Mg4Sn4Te3SSe4 (P1)

This crystal was modelled from MgPbSSe (C2/m; itself made from PbSe by substitution) by replacing 75% of the S by Te in an ordered pattern, then replacing Pb by Sn.

Method
Structure relaxed by r2SCAN in the program VASP. Also run on that structure: the hybrid HSE06 (VASP). Relaxed separately: PBEsol (VASP).

Computing times, on virtual CPUs of a shared Intel Xeon server
Method | k-points | One run
r2SCAN (VASP) | 4×4×4 | not given
r2SCAN (GPAW) | 4×4×4 | 30 min on 8 CPUs
PBEsol (VASP) | 4×4×4 | not given
GLLB-SC (GPAW) | 4×4×4 | 8.1 min on 2 CPUs
TASK (GPAW) | 4×4×4 | 7.1 min on 6 CPUs
HSE06 (VASP) | 2×2×2 | not given
One run is the wall time to compute the 16-atom cell from scratch, at fixed geometry with those k-points, plus any analysis of its bands, orbitals and charges, which differs between methods.

Spin-orbit coupling is left out of the properties listed below, though the crystal holds Te. The formation energy's elemental references include the S8 molecule.

Properties
Method | Band gap (eV) | Formation energy (eV/atom) | Volume per atom (Å³)
r2SCAN | 0.89 | −0.760 | 26.38
HSE06 | 1.10 | n/a | n/a
PBEsol | 0.27 | −0.690 | 25.19

In r2SCAN the gap is indirect. GLLB-SC in the program GPAW disagrees on the band gap, giving 1.41 eV.

Stability
At 0 K, the machine-learned potential PET-OMat-S finds it unstable against strain.

Structure
The crystal is triclinic (P1). Its primitive cell in extended XYZ format, in Å:
16
Lattice="7.358 -2.06 0.1832 -1.1534 4.1127 6.9361 -1.152 -4.1204 6.941" pbc="T T T"
Mg 5.938 1.971 6.844
Mg 6.144 -2.004 7.155
Mg 5.454 -3.986 10.626
Mg 5.544 -0.124 10.647
Te 1.442 0.001 2.645
Te 0.411 -0.047 9.567
Te 4.743 -2.065 4.491
S 3.962 -2.036 11.306
Se 0.314 2.066 5.924
Se 0.565 -2.079 5.939
Se 4.801 -4.133 8.061
Se 4.672 -0.028 8.164
Sn 2.435 -0.029 5.37
Sn 2.498 -4.082 5.441
Sn 2.695 -2.067 8.926
Sn 3.517 -2.021 1.744